Relaxed structures: AuAlTe2

In AuAlTe2, every Al atom was replaced by Sc or Ga. Each began in the structure of AuAlTe2, and the atoms and the lattice relaxed within its symmetry.

AuAlTe2 (P-3m1), unstable to distortion according to a learned potential, relaxed in r2SCAN+rVV10 (VASP):
{"group": "P-3m1", "cell": {"a": 4.012, "c": 6.961}, "sites": [["Al", "1a", 0, 0, 0], ["Au", "1b", 0, 0, 0.5], ["Te", "2d", "1/3", "2/3", 0.2383]]}

AuAlTe2 (P-3m1), unstable to distortion according to a learned potential, relaxed in optB88-vdW (CP2K):
{"group": "P-3m1", "cell": {"a": 4.1, "c": 7.06}, "sites": [["Al", "1a", 0, 0, 0], ["Au", "1b", 0, 0, 0.5], ["Te", "2d", "1/3", "2/3", 0.2384]]}

AuScTe2 (P-3m1), unstable to distortion according to a learned potential, relaxed in PBEsol (Quantum ESPRESSO):
{"group": "P-3m1", "cell": {"a": 4.192, "c": 6.52}, "sites": [["Au", "1b", 0, 0, 0.5], ["Sc", "1a", 0, 0, 0], ["Te", "2d", "1/3", "2/3", 0.2514]]}

AuScTe2 (P-3m1), unstable to distortion according to a learned potential, relaxed in LDA (GPAW):
{"group": "P-3m1", "cell": {"a": 4.146, "c": 6.45}, "sites": [["Au", "1b", 0, 0, 0.5], ["Sc", "1a", 0, 0, 0], ["Te", "2d", "1/3", "2/3", 0.2516]]}

AuScTe2 (P-3m1), unstable to distortion according to a learned potential, relaxed in r2SCAN+rVV10 (VASP):
{"group": "P-3m1", "cell": {"a": 4.227, "c": 6.629}, "sites": [["Au", "1b", 0, 0, 0.5], ["Sc", "1a", 0, 0, 0], ["Te", "2d", "1/3", "2/3", 0.2497]]}

AuScTe2 (P-3m1), unstable to distortion according to a learned potential, relaxed in optB88-vdW (CP2K):
{"group": "P-3m1", "cell": {"a": 4.299, "c": 6.645}, "sites": [["Au", "1b", 0, 0, 0.5], ["Sc", "1a", 0, 0, 0], ["Te", "2d", "1/3", "2/3", 0.2451]]}

AuGaTe2 (P-3m1), unstable to distortion according to a learned potential, relaxed in PBEsol (Quantum ESPRESSO):
{"group": "P-3m1", "cell": {"a": 4.017, "c": 6.93}, "sites": [["Au", "1b", 0, 0, 0.5], ["Ga", "1a", 0, 0, 0], ["Te", "2d", "1/3", "2/3", 0.2575]]}

AuGaTe2 (P-3m1), unstable to distortion according to a learned potential, relaxed in LDA (GPAW):
{"group": "P-3m1", "cell": {"a": 3.98, "c": 6.868}, "sites": [["Au", "1b", 0, 0, 0.5], ["Ga", "1a", 0, 0, 0], ["Te", "2d", "1/3", "2/3", 0.2581]]}

AuGaTe2 (P-3m1), unstable to distortion according to a learned potential, relaxed in r2SCAN+rVV10 (VASP):
{"group": "P-3m1", "cell": {"a": 4.03, "c": 6.98}, "sites": [["Au", "1b", 0, 0, 0.5], ["Ga", "1a", 0, 0, 0], ["Te", "2d", "1/3", "2/3", 0.2537]]}

AuGaTe2 (P-3m1), unstable to distortion according to a learned potential, relaxed in optB88-vdW (CP2K):
{"group": "P-3m1", "cell": {"a": 4.15, "c": 7.131}, "sites": [["Au", "1b", 0, 0, 0.5], ["Ga", "1a", 0, 0, 0], ["Te", "2d", "1/3", "2/3", 0.2623]]}

AuGaTe2 (P-3m1), held on the lattice of AuAlTe2, relaxed in r2SCAN (VASP):
{"group": "P-3m1", "cell": {"a": 4.031, "c": 6.977}, "sites": [["Au", "1b", 0, 0, 0.5], ["Ga", "1a", 0, 0, 0], ["Te", "2d", "1/3", "2/3", 0.2534]]}

AuGaTe2 (P-3m1), held on the lattice of AuAlTe2, relaxed in PBEsol (Quantum ESPRESSO):
{"group": "P-3m1", "cell": {"a": 4.004, "c": 6.867}, "sites": [["Au", "1b", 0, 0, 0.5], ["Ga", "1a", 0, 0, 0], ["Te", "2d", "1/3", "2/3", 0.2563]]}

AuGaTe2 (P-3m1), held on the lattice of AuAlTe2, relaxed in LDA (GPAW):
{"group": "P-3m1", "cell": {"a": 3.975, "c": 6.801}, "sites": [["Au", "1b", 0, 0, 0.5], ["Ga", "1a", 0, 0, 0], ["Te", "2d", "1/3", "2/3", 0.2572]]}

AuGaTe2 (P-3m1), held on the lattice of AuAlTe2, relaxed in r2SCAN+rVV10 (VASP):
{"group": "P-3m1", "cell": {"a": 4.012, "c": 6.962}, "sites": [["Au", "1b", 0, 0, 0.5], ["Ga", "1a", 0, 0, 0], ["Te", "2d", "1/3", "2/3", 0.253]]}

AuGaTe2 (P-3m1), held on the lattice of AuAlTe2, relaxed in optB88-vdW (CP2K):
{"group": "P-3m1", "cell": {"a": 4.1, "c": 7.06}, "sites": [["Au", "1b", 0, 0, 0.5], ["Ga", "1a", 0, 0, 0], ["Te", "2d", "1/3", "2/3", 0.259]]}
